Relaxed structures: NaAgIn2Te4

In NaAgIn2Te4, one Na atom in 4 was replaced by K or Cd. All runs used one cell of 32 atoms, in which the atoms and the lattice relaxed.

NaAgIn2Te4 (I-4), relaxed in N12 (VASP):
{"group": "I-4", "cell": {"a": 6.718, "c": 12.652}, "sites": [["Ag", "2c", 0, 0.5, 0.25], ["In", "2b", 0, 0, 0.5], ["In", "2d", 0, 0.5, 0.75], ["Na", "2a", 0, 0, 0], ["Te", "8g", 0.2364, 0.2365, 0.6314]]}

NaAgIn2Te4 (I-4), relaxed in r2SCAN+D3(BJ) (our DFT code):
{"group": "I-4", "cell": {"a": 6.718, "c": 12.569}, "sites": [["Ag", "2c", 0, 0.5, 0.25], ["In", "2b", 0, 0, 0.5], ["In", "2d", 0, 0.5, 0.75], ["Na", "2a", 0, 0, 0], ["Te", "8g", 0.2378, 0.2384, 0.6305]]}

NaAgIn2Te4 (I-4), relaxed in HSE06 (our DFT code):
{"group": "I-4", "cell": {"a": 6.766, "c": 12.682}, "sites": [["Ag", "2c", 0, 0.5, 0.25], ["In", "2b", 0, 0, 0.5], ["In", "2d", 0, 0.5, 0.75], ["Na", "2a", 0, 0, 0], ["Te", "8g", 0.2339, 0.2381, 0.6307]]}

K substituting for Na in NaAgIn2Te4 (I-4), 1 in 4, relaxed in r2SCAN (our DFT code):
{"group": "I-4", "cell": {"a": 9.685, "c": 25.143}, "sites": [["Ag", "8g", 0.2395, 0.2485, 0.6271], ["In", "4e", 0, 0, 0.2473], ["In", "4f", 0, 0.5, 0.0021], ["In", "8g", 0.2466, 0.7532, 0.6261], ["K", "2a", 0, 0, 0], ["Na", "2b", 0, 0, 0.5], ["Na", "2c", 0, 0.5, 0.25], ["Na", "2d", 0, 0.5, 0.75], ["Te", "8g", 0.0009, 0.2328, 0.3133], ["Te", "8g", 0.001, 0.2769, 0.0727], ["Te", "8g", 0.0023, 0.2382, 0.8164], ["Te", "8g", 0.0028, 0.7354, 0.5641]]}

K substituting for Na in NaAgIn2Te4 (I-4), 1 in 4, relaxed in PBEsol (our DFT code):
{"group": "I-4", "cell": {"a": 9.551, "c": 25.159}, "sites": [["Ag", "8g", 0.2395, 0.2492, 0.6269], ["In", "4e", 0, 0, 0.2476], ["In", "4f", 0, 0.5, 0.0021], ["In", "8g", 0.2467, 0.7533, 0.6261], ["K", "2a", 0, 0, 0], ["Na", "2b", 0, 0, 0.5], ["Na", "2c", 0, 0.5, 0.25], ["Na", "2d", 0, 0.5, 0.75], ["Te", "8g", 0.0001, 0.264, 0.5647], ["Te", "8g", 0.0005, 0.7613, 0.8168], ["Te", "8g", 0.0026, 0.7664, 0.314], ["Te", "8g", 0.0042, 0.276, 0.0732]]}

K substituting for Na in NaAgIn2Te4 (I-4), 1 in 4, relaxed in N12 (VASP):
{"group": "I-4", "cell": {"a": 9.612, "c": 25.18}, "sites": [["Ag", "8g", 0.2397, 0.2488, 0.6269], ["In", "4e", 0, 0, 0.2477], ["In", "4f", 0, 0.5, 0.0021], ["In", "8g", 0.2468, 0.7528, 0.6262], ["K", "2a", 0, 0, 0], ["Na", "2b", 0, 0, 0.5], ["Na", "2c", 0, 0.5, 0.25], ["Na", "2d", 0, 0.5, 0.75], ["Te", "8g", 0.0001, 0.2327, 0.3138], ["Te", "8g", 0.0014, 0.2375, 0.8165], ["Te", "8g", 0.0015, 0.2768, 0.0727], ["Te", "8g", 0.0022, 0.735, 0.5645]]}

K substituting for Na in NaAgIn2Te4 (I-4), 1 in 4, relaxed in r2SCAN+D3(BJ) (our DFT code):
{"group": "I-4", "cell": {"a": 9.634, "c": 24.896}, "sites": [["Ag", "8g", 0.2386, 0.2483, 0.6272], ["In", "4e", 0, 0, 0.247], ["In", "4f", 0, 0.5, 0.0022], ["In", "8g", 0.2464, 0.7533, 0.6262], ["K", "2a", 0, 0, 0], ["Na", "2b", 0, 0, 0.5], ["Na", "2c", 0, 0.5, 0.25], ["Na", "2d", 0, 0.5, 0.75], ["Te", "8g", 0.0006, 0.2337, 0.3129], ["Te", "8g", 0.0018, 0.2761, 0.0729], ["Te", "8g", 0.0019, 0.2395, 0.8163], ["Te", "8g", 0.0026, 0.7365, 0.5638]]}

K substituting for Na in NaAgIn2Te4 (I-4), 1 in 4, relaxed in HSE06 (our DFT code):
{"group": "I-4", "cell": {"a": 9.684, "c": 25.225}, "sites": [["Ag", "8g", 0.2404, 0.2488, 0.6269], ["In", "4e", 0, 0, 0.2476], ["In", "4f", 0, 0.5, 0.0018], ["In", "8g", 0.2466, 0.7531, 0.6262], ["K", "2a", 0, 0, 0], ["Na", "2b", 0, 0, 0.5], ["Na", "2c", 0, 0.5, 0.25], ["Na", "2d", 0, 0.5, 0.75], ["Te", "8g", 0.0008, 0.7223, 0.0723], ["Te", "8g", 0.0022, 0.2321, 0.3134], ["Te", "8g", 0.0037, 0.237, 0.8162], ["Te", "8g", 0.004, 0.7346, 0.5642]]}

Cd substituting for Na in NaAgIn2Te4 (I-4), 1 in 4, relaxed in r2SCAN (our DFT code):
{"group": "I-4", "cell": {"a": 9.479, "c": 25.819}, "sites": [["Ag", "8g", 0.2469, 0.249, 0.1235], ["Cd", "2a", 0, 0, 0], ["In", "4e", 0, 0, 0.2526], ["In", "4f", 0, 0.5, 0.5028], ["In", "8g", 0.2441, 0.2505, 0.8737], ["Na", "2b", 0, 0, 0.5], ["Na", "2c", 0, 0.5, 0.25], ["Na", "2d", 0, 0.5, 0.75], ["Te", "8g", 0.0002, 0.2611, 0.5662], ["Te", "8g", 0.0004, 0.7595, 0.3172], ["Te", "8g", 0.001, 0.7464, 0.0622], ["Te", "8g", 0.0052, 0.7646, 0.8141]]}

Cd substituting for Na in NaAgIn2Te4 (I-4), 1 in 4, relaxed in PBEsol (our DFT code):
{"group": "I-4", "cell": {"a": 9.369, "c": 25.688}, "sites": [["Ag", "8g", 0.2462, 0.2489, 0.1235], ["Cd", "2a", 0, 0, 0], ["In", "4e", 0, 0, 0.2528], ["In", "4f", 0, 0.5, 0.503], ["In", "8g", 0.2437, 0.2503, 0.8739], ["Na", "2b", 0, 0, 0.5], ["Na", "2c", 0, 0.5, 0.25], ["Na", "2d", 0, 0.5, 0.75], ["Te", "8g", 0.002, 0.2529, 0.0623], ["Te", "8g", 0.0032, 0.7586, 0.3179], ["Te", "8g", 0.0036, 0.2604, 0.5667], ["Te", "8g", 0.0082, 0.7645, 0.8146]]}

Cd substituting for Na in NaAgIn2Te4 (I-4), 1 in 4, relaxed in N12 (VASP):
{"group": "I-4", "cell": {"a": 9.423, "c": 25.75}, "sites": [["Ag", "8g", 0.247, 0.2492, 0.1238], ["Cd", "2a", 0, 0, 0], ["In", "4e", 0, 0, 0.2524], ["In", "4f", 0, 0.5, 0.5029], ["In", "8g", 0.2442, 0.2506, 0.874], ["Na", "2b", 0, 0, 0.5], ["Na", "2c", 0, 0.5, 0.25], ["Na", "2d", 0, 0.5, 0.75], ["Te", "8g", 0.0002, 0.2539, 0.0623], ["Te", "8g", 0.0006, 0.7601, 0.3174], ["Te", "8g", 0.0012, 0.2616, 0.5664], ["Te", "8g", 0.0054, 0.7651, 0.8145]]}

Cd substituting for Na in NaAgIn2Te4 (I-4), 1 in 4, relaxed in r2SCAN+D3(BJ) (our DFT code):
{"group": "I-4", "cell": {"a": 9.419, "c": 25.617}, "sites": [["Ag", "8g", 0.2471, 0.2492, 0.1234], ["Cd", "2a", 0, 0, 0], ["In", "4e", 0, 0, 0.2526], ["In", "4f", 0, 0.5, 0.5027], ["In", "8g", 0.244, 0.2506, 0.8735], ["Na", "2b", 0, 0, 0.5], ["Na", "2c", 0, 0.5, 0.25], ["Na", "2d", 0, 0.5, 0.75], ["Te", "8g", 0.0004, 0.2601, 0.566], ["Te", "8g", 0.0007, 0.7467, 0.0623], ["Te", "8g", 0.0011, 0.7584, 0.317], ["Te", "8g", 0.0062, 0.7636, 0.8139]]}

Cd substituting for Na in NaAgIn2Te4 (I-4), 1 in 4, relaxed in HSE06 (our DFT code):
{"group": "I-4", "cell": {"a": 9.489, "c": 25.826}, "sites": [["Ag", "8g", 0.247, 0.2493, 0.1235], ["Cd", "2a", 0, 0, 0], ["In", "4e", 0, 0, 0.2522], ["In", "4f", 0, 0.5, 0.5028], ["In", "8g", 0.2443, 0.2504, 0.8735], ["Na", "2b", 0, 0, 0.5], ["Na", "2c", 0, 0.5, 0.25], ["Na", "2d", 0, 0.5, 0.75], ["Te", "8g", 0.0007, 0.2392, 0.3168], ["Te", "8g", 0.0015, 0.7381, 0.5662], ["Te", "8g", 0.0027, 0.7457, 0.0621], ["Te", "8g", 0.004, 0.7651, 0.8141]]}
